Computed properties of Cr2Cu2SbS6 (C2/m)

Cr2Cu2SbS6 was built from Cr2Ag2SbS6 (C2/m) by replacing Ag by Cu.

We optimised the atoms and lattice with plane-wave r2SCAN in our DFT code, keeping the symmetry. For comparison we relaxed it with the hybrid HSE06 (VASP) and PBEsol (our DFT code).

Computing times, on virtual CPUs of a shared AMD EPYC server
Method | k-points | One run
r2SCAN (our DFT code) | 5×5×4 | 2.6 min on 1 CPU
PBEsol (our DFT code) | 5×5×4 | 1.7 min on 1 CPU
r2SCAN+rVV10 (our DFT code) | 5×5×4 | 48 s on 2 CPUs
HLE17 (VASP) | 5×5×4 | not given
M05-2X (VASP) | 3×3×2 | not given
HSE06 (VASP) | 3×3×2 | not given
PBEsol+DMFT (w2dynamics) | 6×6×6 | not given
One run is the wall time to compute the 11-atom cell from scratch, at fixed geometry with those k-points, plus any analysis of its bands, orbitals and charges, which differs between methods. Semilocal runs correct the energies, forces and stresses of HSE06 (VASP) for a coarse k-mesh, and a single run's time leaves them out. DMFT's k-points and times are for primitive cells, which can have fewer atoms, and one run covers its bands and all the iterations of its loop.

Spin-orbit coupling is left out of the properties listed below, though the crystal holds Sb. The formation energy's elemental references include the S8 molecule. The HSE06 k-mesh is coarse, which can put its gap about 0.05 eV off. Bulk Cr2Cu2SbS6 was computed with parallel spins. At its relaxed geometry under PBEsol, the lower of two antiparallel starts ends within 15 meV per magnetic atom, so the true order is left open.

{"space_group": "C2/m (No. 12)", "abc_angstrom": [6.316, 10.906, 7.166], "angles": [90, 107.27, 90], "sites": [["S", "4i", 0.5809, 0, 0.3067], ["S", "8j", 0.1169, 0.1803, 0.3092], ["Cr", "4h", 0, 0.3406, 0.5], ["Cu", "4g", 0, 0.1753, 0], ["Sb", "2c", 0, 0, 0.5]]}

At 0 K, PBEsol finds no imaginary vibration at the zone centre, though the machine-learned potential MACE-MPA-0 finds it unstable, with imaginary vibration at the zone centre (down to 41i cm⁻¹).

Method | Band gap (eV) | Formation energy (eV/atom) | Spin moment per atom (μB) | Volume per atom (Å³)
r2SCAN | 0.30 | −0.593 | 0.45 | 21.42
HSE06 | 0.58 | −0.584 | 0.45 | 21.49
PBEsol | 0.37 | −0.404 | 0.45 | 20.71

M05-2X typically makes a semiconductor's gap 2.1 eV too wide. The hybrid M05-2X in the program VASP disagrees on the band gap, giving 2.32 eV. Dynamical mean-field theory (PBEsol+DMFT in w2dynamics; U = 4.5 eV and J = 0.7 eV on Cr d; a static U of 3 eV on S p and 2 eV on Sb p) describes the paramagnet at 600 K. Such results depend on U and J, and some true Mott insulators stay metals. The paramagnet is a bad metal, in which d electrons of Cr scatter too strongly to form quasiparticles, so it has no mass enhancement. It has unscreened d moments of up to 2.9 μB.